Relaxed structures: SnGeO4

Films of SnGeO4 were cut with (001) or (010) faces. Each has the bulk's composition, and bare surfaces. Indices refer to the conventional cell of the ordered crystal (P21/c). On the tetragonal axes of the simpler crystal in which Ge and Sn aren't told apart, (001) is of the type {101} and (010) is of the type {100}. The in-plane lattice was held at the bulk's, and all atoms relaxed.

The (001) surface of SnGeO4 (P21/c), 10.2 Å film, relaxed in PBEsol (GPAW):
24
Lattice="5.4752 0 0 0 4.6325 0 0 0 22.3416" pbc="T T F"
O 2.816 3.194 6.51
O 0.225 3.912 6.564
Sn 4.466 2.488 7.339
Ge 1.724 4.342 7.444
O 3.248 0.796 7.936
O 0.581 1.393 8.164
O 1.773 3.69 9.159
O 4.58 3.131 9.256
Sn 3.446 0.083 9.876
Ge 0.662 2.278 9.895
O 2.238 1.544 10.59
O 5.076 0.945 10.748
O 0.711 3.261 11.594
O 3.549 3.86 11.752
Ge 5.126 4.594 12.447
Sn 2.341 2.399 12.466
O 1.208 0.815 13.086
O 4.014 1.373 13.183
O 5.206 3.709 14.177
O 2.54 3.112 14.405
Ge 4.064 2.026 14.898
Sn 1.322 0.172 15.002
O 2.971 0.878 15.831
O 0.087 1.595 15.777
